Relaxed structures: HgO

Biaxial strain was applied to HgO in the (0001) plane. Positive strain is tensile. The atoms and the rest of the lattice relaxed, so that the only stress is the imposed one.

HgO (P3221), relaxed in PBE+D3(BJ) (VASP):
{"group": "P3_221", "cell": {"a": 3.649, "c": 8.813}, "sites": [["Hg", "3a", 0, 0.2442, "1/3"], ["O", "3b", 0, 0.538, "5/6"]]}

HgO (P3221), -1.5% biaxial strain in the (0001) plane, relaxed in PBE+D3(BJ) (VASP):
{"group": "P3_221", "cell": {"a": 3.594, "c": 8.915}, "sites": [["Hg", "3a", 0, 0.2446, "1/3"], ["O", "3b", 0, 0.5352, "5/6"]]}

HgO (P3221), -0.75% biaxial strain in the (0001) plane, relaxed in PBE+D3(BJ) (VASP):
{"group": "P3_221", "cell": {"a": 3.622, "c": 8.861}, "sites": [["Hg", "3a", 0, 0.2446, "1/3"], ["O", "3b", 0, 0.5364, "5/6"]]}

HgO (P3221), +0.75% biaxial strain in the (0001) plane, relaxed in PBE+D3(BJ) (VASP):
{"group": "P3_221", "cell": {"a": 3.676, "c": 8.764}, "sites": [["Hg", "3a", 0, 0.2438, "1/3"], ["O", "3b", 0, 0.5395, "5/6"]]}

HgO (P3221), +1.5% biaxial strain in the (0001) plane, relaxed in PBE+D3(BJ) (VASP):
{"group": "P3_221", "cell": {"a": 3.704, "c": 8.721}, "sites": [["Hg", "3a", 0, 0.2432, "1/3"], ["O", "3b", 0, 0.5414, "5/6"]]}

HgO (P3221), +1.5% biaxial strain in the (0001) plane, other dimensions held, relaxed in PBE+D3(BJ) (VASP):
{"group": "P3_221", "cell": {"a": 3.704, "c": 8.813}, "sites": [["Hg", "3a", 0, 0.2379, "1/3"], ["O", "3b", 0, 0.547, "5/6"]]}
